Relaxed structures: GaAl6Sb7

One point defect at a time was put into GaAl6Sb7: Al vacancy (site 5 of 6); Sb vacancy (site 6 of 7); Sb vacancy (site 7 of 7). The perfect cell has 42 atoms. Its lattice was held, and the atoms relaxed.

A neutral Al vacancy (site 5 of 6) in GaAl6Sb7 (R3m), 42-atom cell, spin-polarized, relaxed in r2SCAN:
41
Lattice="6.5456 -3.7791 0 -6.5456 -3.7791 0 0 2.5194 -24.9436" pbc="T T T"
Al 0.005 -5.037 -24.899
Al -2.182 -1.267 -24.898
Al 2.176 -1.257 -24.899
Sb 0.004 -5.039 -22.214
Sb -2.182 -1.266 -22.213
Sb 2.178 -1.26 -22.214
Al -2.182 -3.798 -21.282
Al 2.195 -3.773 -21.28
Al -0.013 0.006 -21.28
Sb -2.182 -3.948 -18.601
Sb 2.329 -3.693 -18.601
Sb -0.147 0.086 -18.601
Al -4.364 -2.519 -17.84
Al 0 -2.519 -17.84
Sb 4.364 -2.516 -15.339
Sb -4.364 -2.518 -15.15
Sb 0 -2.518 -15.15
Al -0.038 -5.06 -14.33
Al 2.22 -1.281 -14.33
Al -2.182 -1.214 -14.332
Sb -0.012 -5.045 -11.624
Sb 2.194 -1.266 -11.624
Sb -2.182 -1.244 -11.624
Ga -2.182 -3.775 -10.739
Ga 2.179 -3.78 -10.738
Ga 0.003 -0.001 -10.738
Sb -2.182 -3.775 -8.06
Sb 2.179 -3.781 -8.059
Sb 0.003 -0.001 -8.059
Al -4.363 -2.519 -7.158
Al -0.001 -2.519 -7.158
Al 4.364 -2.52 -7.166
Sb -4.362 -2.519 -4.464
Sb -0.001 -2.519 -4.464
Sb 4.364 -2.521 -4.471
Al -0.001 -5.04 -3.559
Al -2.182 -1.259 -3.55
Al 2.183 -1.26 -3.559
Sb -0.001 -5.04 -0.873
Sb -2.182 -1.26 -0.859
Sb 2.182 -1.261 -0.873

A neutral Al vacancy (site 5 of 6) in GaAl6Sb7 (R3m), 42-atom cell, spin-polarized, relaxed in PBEsol:
41
Lattice="6.5252 -3.7673 0 -6.5252 -3.7673 0 0 2.5116 -24.8509" pbc="T T T"
Al 0.008 -5.019 -24.776
Al -2.175 -1.266 -24.776
Al 2.167 -1.252 -24.776
Sb 0.007 -5.022 -22.092
Sb -2.175 -1.267 -22.092
Sb 2.168 -1.255 -22.092
Al -2.175 -3.791 -21.152
Al 2.193 -3.76 -21.152
Al -0.018 0.007 -21.152
Sb -2.175 -4.028 -18.471
Sb 2.398 -3.639 -18.473
Sb -0.223 0.129 -18.473
Al -4.349 -2.511 -17.795
Al -0.001 -2.511 -17.795
Sb 4.35 -2.508 -15.457
Sb -4.35 -2.51 -15.108
Sb 0 -2.51 -15.108
Al -0.066 -5.06 -14.318
Al 2.241 -1.292 -14.318
Al -2.175 -1.176 -14.319
Sb -0.017 -5.032 -11.616
Sb 2.192 -1.264 -11.616
Sb -2.175 -1.234 -11.615
Ga -2.175 -3.76 -10.726
Ga 2.169 -3.768 -10.726
Ga 0.006 -0.001 -10.726
Sb -2.175 -3.761 -8.05
Sb 2.17 -3.769 -8.049
Sb 0.005 -0.002 -8.049
Al 4.35 -2.512 -7.152
Al -4.349 -2.51 -7.137
Al -0.001 -2.51 -7.137
Sb 4.35 -2.515 -4.455
Sb -4.348 -2.511 -4.445
Sb -0.002 -2.511 -4.445
Al -0.001 -5.024 -3.537
Al -2.175 -1.254 -3.521
Al 2.176 -1.257 -3.537
Sb -0.001 -5.024 -0.852
Sb 2.176 -1.257 -0.852
Sb -2.175 -1.256 -0.829

A neutral Sb vacancy (site 6 of 7) in GaAl6Sb7 (R3m), 42-atom cell, spin-polarized, relaxed in PBEsol (doubtful):
41
Lattice="6.5252 -3.7673 0 -6.5252 -3.7673 0 0 2.5116 -24.8509" pbc="T T T"
Al -2.12 -1.235 -24.697
Al 2.12 -1.235 -24.697
Al 0 2.437 -24.679
Sb 0 -5.19 -21.97
Sb -2.066 -1.224 -21.995
Sb 2.066 -1.224 -21.995
Al -2.178 -3.798 -21.275
Al 2.178 -3.798 -21.275
Al 0 -0.063 -20.562
Sb -2.19 -3.734 -18.632
Sb 2.19 -3.734 -18.632
Al 0 -2.153 -18.061
Al -4.61 -2.606 -17.978
Al 4.61 -2.606 -17.978
Sb -4.397 -2.523 -15.268
Sb 4.397 -2.523 -15.268
Sb 0 -2.444 -15.325
Al 0 -4.978 -14.342
Al -2.18 -1.258 -14.345
Al 2.18 -1.258 -14.345
Sb 0 -5.001 -11.639
Sb -2.191 -1.264 -11.639
Sb 2.191 -1.264 -11.639
Ga 0 0 -10.76
Ga -2.173 -3.766 -10.709
Ga 2.173 -3.766 -10.709
Sb 0 -0.005 -8.065
Sb -2.172 -3.767 -8.031
Sb 2.172 -3.767 -8.031
Al -4.355 -2.516 -7.124
Al 0 -2.508 -7.1
Al 4.355 -2.516 -7.124
Sb -4.352 -2.517 -4.423
Sb 0 -2.516 -4.386
Sb 4.352 -2.517 -4.423
Al 0 -5.043 -3.476
Al -2.187 -1.254 -3.477
Al 2.187 -1.254 -3.477
Sb 0 -5.075 -0.774
Sb -2.208 -1.244 -0.774
Sb 2.208 -1.244 -0.774

A neutral Sb vacancy (site 7 of 7) in GaAl6Sb7 (R3m), 42-atom cell, spin-polarized, relaxed in PBEsol (doubtful):
41
Lattice="6.5252 -3.7673 0 -6.5252 -3.7673 0 0 2.5116 -24.8509" pbc="T T T"
Al -2.171 -1.289 -24.831
Al -0.004 2.479 -24.831
Al 2.175 -1.325 -24.09
Sb -0.024 -4.986 -22.189
Sb -2.151 -1.219 -22.189
Al 2.175 -3.41 -21.632
Al -2.446 -3.854 -21.54
Al 0.271 -0.087 -21.54
Sb 2.175 -3.703 -18.893
Sb -2.223 -3.779 -18.83
Sb 0.047 -0.011 -18.83
Al -4.35 -2.468 -17.902
Al -0.003 -2.514 -17.91
Al 4.353 -2.514 -17.91
Sb -4.35 -2.492 -15.195
Sb -0.014 -2.521 -15.2
Sb 4.364 -2.521 -15.2
Al 0.001 -5.022 -14.252
Al -2.176 -1.255 -14.252
Al 2.175 -1.257 -14.297
Sb 0.002 -5.023 -11.552
Sb -2.177 -1.256 -11.552
Sb 2.175 -1.262 -11.581
Ga -2.179 -3.771 -10.653
Ga 0.004 -0.004 -10.653
Ga 2.175 -3.765 -10.628
Sb -2.177 -3.772 -7.975
Sb 0.002 -0.005 -7.975
Sb 2.175 -3.771 -7.937
Al -4.35 -2.53 -7.031
Al -0.012 -2.509 -7.032
Al 4.362 -2.509 -7.032
Sb -4.35 -2.565 -4.328
Sb -0.033 -2.499 -4.327
Sb 4.383 -2.499 -4.327
Al 0.056 -5.001 -3.395
Al 2.175 -1.33 -3.375
Al -2.231 -1.233 -3.395
Sb 0.113 -4.991 -0.696
Sb 4.237 -4.991 -0.696
Sb 2.175 -1.43 -0.666
